Relaxed structures: CO

In CO, every O atom was replaced by S or Se. Each began in the structure of CO, and the atoms and the lattice relaxed within its symmetry.

CO (Pnma), relaxed in HSE06+D3 (VASP) (doubtful: two programs disagree under rVV10):
{"group": "Pnma", "cell": {"a": 7.593, "b": 5.824, "c": 3.952}, "sites": [["C", "4c", 0.112, 0.25, 0.5578], ["O", "4c", 0.2317, 0.25, 0.3871]]}

CO (Pnma), relaxed in rVV10 (VASP) (doubtful: two programs disagree under rVV10):
{"group": "Pnma", "cell": {"a": 7.447, "b": 5.436, "c": 3.761}, "sites": [["C", "4c", 0.102, 0.25, 0.5622], ["O", "4c", 0.2282, 0.25, 0.3889]]}

CO (Pnma), relaxed in r2SCAN+D3(BJ) (our DFT code) (doubtful: two programs disagree under rVV10):
{"group": "Pnma", "cell": {"a": 7.648, "b": 5.594, "c": 3.895}, "sites": [["C", "4c", 0.1088, 0.25, 0.5634], ["O", "4c", 0.2278, 0.25, 0.3931]]}

CO (Pnma), relaxed in PBEsol+D3(BJ) (Quantum ESPRESSO) (doubtful: it relaxed to a cell whose proportions differ from the given one's by over 8%):
{"group": "Pnma", "cell": {"a": 7.77, "b": 5.445, "c": 3.892}, "sites": [["C", "4c", 0.0961, 0.25, 0.5428], ["O", "4c", 0.2193, 0.25, 0.3833]]}

CO (Pnma), relaxed in PBEsol+D4 (our DFT code) (doubtful: it relaxed to a cell whose proportions differ from the given one's by over 8%):
{"group": "Pnma", "cell": {"a": 7.968, "b": 5.565, "c": 4.095}, "sites": [["C", "4c", 0.0996, 0.25, 0.5295], ["O", "4c", 0.2157, 0.25, 0.37]]}

CO (Pnma), relaxed in r2SCAN+rVV10 (VASP):
{"group": "Pnma", "cell": {"a": 7.281, "b": 5.454, "c": 3.855}, "sites": [["C", "4c", 0.1089, 0.25, 0.5674], ["O", "4c", 0.2297, 0.25, 0.3812]]}
